Crystal record: Mo3AsP2 (P-62c)

This crystal was derived from MoP (P-6m2) by replacing 33.3% of the P by As in an ordered pattern.

The geometry is from r2SCAN (our DFT code, 500 eV cutoff) under symmetry constraints. Values from PBEsol (our DFT code) and the machine-learned potential PET-OMat-S follow a separate relaxation.

Computing times, on virtual CPUs of a shared AMD EPYC server
Method | k-points | One run
r2SCAN (our DFT code) | 7×7×5 | 77 s on 1 CPU
PBEsol (our DFT code) | 7×7×5 | 32 s on 1 CPU
SCAN+rVV10 (VASP) | 7×7×5 | not given
PET-OMat-S | n/a | under 1 s on 1 CPU
PBEsol+DMFT (w2dynamics) | 8×8×6 | not given
One run is the wall time to compute the 12-atom cell from scratch, at fixed geometry with those k-points, plus any analysis of its bands, orbitals and charges, which differs between methods. DMFT's k-points and times are for primitive cells, which can have fewer atoms, and one run covers its bands and all the iterations of its loop.

The formation energy's elemental references include orthorhombic P. The density of states is a broadened average over interpolated bands, and can be 20% or more from the value at the Fermi level itself.

data_Mo3AsP2
_symmetry_space_group_name_H-M 'P-62c'
_symmetry_Int_Tables_number 190
_cell_length_a 5.676
_cell_length_b 5.676
_cell_length_c 6.452
_cell_angle_alpha 90
_cell_angle_beta 90
_cell_angle_gamma 120
loop_
_atom_site_label
_atom_site_fract_x
_atom_site_fract_y
_atom_site_fract_z
As1 0.3333 0.6667 0.25
P1 0.6667 0.3333 0.25
P2 0 0 0.25
Mo1 0 0.6747 0

At 0 K, r2SCAN finds no imaginary vibration at the zone centre. Its r2SCAN energy of mixing from MoP and MoAs in the P-6m2 structure is +20 meV/atom.

Formation energy (eV/atom): r2SCAN gives −0.547, PBEsol gives −0.589, PET-OMat-S gives −0.507
Volume per atom (Å³): r2SCAN gives 15.00, PBEsol gives 14.69, PET-OMat-S gives 15.11
Bulk modulus (GPa): PBEsol gives 225, PET-OMat-S gives 202
Density of states within 0.4 eV of E_F (states/eV per atom): r2SCAN gives 0.41, PBEsol gives 0.42
Shear modulus (GPa): PBEsol gives 130, PET-OMat-S gives 131
Debye temperature from elasticity (K): PBEsol gives 545, PET-OMat-S gives 547

It has no band gap in r2SCAN, and the states at the Fermi level are mainly Mo d. Dynamical mean-field theory (PBEsol+DMFT in w2dynamics; U = 3.2 eV and J = 0.53 eV on Mo d; a static U of 2 eV on As p and 2 eV on P p) describes the paramagnet at 600 K. Such results depend on U and J, and some true Mott insulators stay metals. The paramagnet is a Fermi liquid. It has a mass enhancement of 1.1 and no large unscreened d moment.